Computed properties of GaAlPSb (I-4m2)

GaAlPSb was modelled from GaAlAsSb (Pmm2; itself made from GaAs by substitution) by replacing As by P, then rearranging the Al and Ga atoms into a pattern of space group I-4m2.

How was it computed?
The geometry is from r2SCAN (our DFT code, 500 eV cutoff) under symmetry constraints. Single-point runs followed with the hybrid PBE0 (our DFT code). Values from PBEsol (our DFT code) follow a separate relaxation.

Computing times, on virtual CPUs of a shared Intel Xeon (Granite Rapids) server
Method | k-points | One run
r2SCAN (our DFT code) | 4×4×4 | 3.1 min on 1 CPU
r2SCAN (VASP) | 4×4×4 | not given
PBEsol (our DFT code) | 4×4×4 | 2.6 min on 1 CPU
r2SCAN+SOC (our DFT code) | 4×4×4 | 7.9 min on 2 CPUs
PBE0 (our DFT code) | 2×2×2 | 2.2 min on 2 CPUs
One run is the wall time to compute the 16-atom cell from scratch, at fixed geometry with those k-points, plus any analysis of its bands, orbitals and charges, which differs between methods.

The formation energy's elemental references include orthorhombic P.

Where are the atoms?
data_GaAlPSb
_symmetry_space_group_name_H-M 'I-4m2'
_symmetry_Int_Tables_number 119
_cell_length_a 8.201
_cell_length_b 8.201
_cell_length_c 11.654
_cell_angle_alpha 90
_cell_angle_beta 90
_cell_angle_gamma 90
loop_
_atom_site_label
_atom_site_fract_x
_atom_site_fract_y
_atom_site_fract_z
Al1 0.2486 0 0.1397
Ga1 0 0.2512 0.3629
P1 0.2491 0.2509 0.25
Sb1 0.5 0 0.0011
Sb2 0 0 0
Sb3 0 0 0.5

What does the calculation predict?
Property | Method and value
Band gap (eV) | r2SCAN gives 0.71, PBE0 gives 1.72, PBEsol gives 0.31
Formation energy (eV/atom) | r2SCAN gives −0.363, PBEsol gives −0.235
Volume per atom (Å³) | r2SCAN gives 24.50, PBEsol gives 24.28
Bulk modulus (GPa) | PBEsol gives 66

In r2SCAN the gap is direct in this ordered cell; the valence edge is mainly Sb p and P p.

What is known of its stability?
At 0 K, PBEsol finds no imaginary vibration at the zone centre.